Relaxed structures: InAl4P2As3

One point defect at a time was put into InAl4P2As3: P vacancy (next to 4 Al); As-on-P antisite (next to 3 Al and 1 In). The perfect cell has 30 atoms. Its lattice was held, and the atoms relaxed.

A neutral P vacancy (next to 4 Al) in InAl4P2As3 (R3m), 30-atom cell, spin-polarized, relaxed in PBEsol (VASP):
29
Lattice="0 6.9433 0 -6.0131 3.4717 0 -2.0044 1.1572 16.4286" pbc="T T T"
As -2.013 3.477 2.303
As -3.998 6.949 2.277
As -6.012 10.403 2.277
In -6.005 5.781 3.376
In -2.004 5.796 3.406
In -4.017 9.252 3.406
P -5.998 5.777 5.955
P -2.008 5.812 5.972
P -4.033 9.248 5.972
Al -2.006 1.201 6.72
Al -3.983 4.614 6.716
Al -6.051 8.08 6.72
As -2.011 1.253 9.21
As -3.943 4.591 9.204
As -6.099 8.058 9.21
Al -4.016 6.948 9.907
Al -6.021 10.419 9.907
Al -2.021 3.481 10.439
P -4.002 6.947 12.269
P -6.013 10.407 12.269
Al -3.969 2.34 12.887
Al -2.007 5.739 12.887
Al -6.015 5.787 12.91
As -3.973 2.332 15.378
As -2.002 5.746 15.378
As -6.032 5.797 15.393
Al -5.994 8.108 16.24
Al -2.001 8.081 16.24
Al -4.012 4.631 16.261

A neutral As-on-P antisite (next to 3 Al and 1 In) in InAl4P2As3 (R3m), 30-atom cell, relaxed in PBEsol (VASP):
30
Lattice="0 6.9433 0 -6.0131 3.4717 0 -2.0044 1.1572 16.4286" pbc="T T T"
As -6.027 3.48 2.305
As -1.99 3.48 2.305
As -4.009 6.926 2.305
In -4.009 2.314 3.323
In -6.013 5.786 3.391
In -2.004 5.786 3.391
As -4.009 2.314 5.93
P -6.013 5.786 5.933
P -2.004 5.786 5.933
Al -1.955 1.129 6.668
Al -4.008 4.686 6.668
Al -6.062 8.072 6.668
As -2 1.155 9.123
As -4.008 4.635 9.123
As -6.018 8.097 9.123
Al -6.011 3.471 9.943
Al -2.006 3.471 9.946
Al -4.009 6.945 9.946
P -6.011 3.47 12.31
P -2.007 3.47 12.315
P -4.009 6.946 12.315
Al -4.01 2.315 13.032
Al -6.013 5.784 13.026
Al -2.003 5.787 13.026
As -4.013 2.317 15.487
As -6.013 5.781 15.483
As -2 5.789 15.483
Al -2.01 1.161 16.299
Al -4.002 4.633 16.299
Al -6.014 8.092 16.299
